Relaxed structures: ZrH2

Hydrostatic pressure was applied to ZrH2. The atoms and the lattice relaxed at each pressure.

ZrH2 (I4/mmm), at 4 GPa, relaxed in PBE (VASP):
{"group": "I4/mmm", "cell": {"a": 3.516, "c": 4.334}, "sites": [["H", "4d", 0, 0.5, 0.25], ["Zr", "2a", 0, 0, 0]]}

ZrH2 (I4/mmm), at 8 GPa, relaxed in PBE (VASP):
{"group": "I4/mmm", "cell": {"a": 3.495, "c": 4.272}, "sites": [["H", "4d", 0, 0.5, 0.25], ["Zr", "2a", 0, 0, 0]]}

ZrH2 (I4/mmm), at 16 GPa, relaxed in PBEsol (our DFT code):
{"group": "I4/mmm", "cell": {"a": 3.444, "c": 4.1}, "sites": [["H", "4d", 0, 0.5, 0.25], ["Zr", "2a", 0, 0, 0]]}

ZrH2 (I4/mmm), at 16 GPa, relaxed in PBE (VASP):
{"group": "I4/mmm", "cell": {"a": 3.459, "c": 4.164}, "sites": [["H", "4d", 0, 0.5, 0.25], ["Zr", "2a", 0, 0, 0]]}

ZrH2 (I4/mmm), at 16 GPa, relaxed in r2SCAN (our DFT code):
{"group": "I4/mmm", "cell": {"a": 3.444, "c": 4.199}, "sites": [["H", "4d", 0, 0.5, 0.25], ["Zr", "2a", 0, 0, 0]]}

ZrH2 (I4/mmm), at 16 GPa, relaxed in LDA (SIESTA):
{"group": "I4/mmm", "cell": {"a": 3.429, "c": 4.098}, "sites": [["H", "4d", 0, 0.5, 0.25], ["Zr", "2a", 0, 0, 0]]}
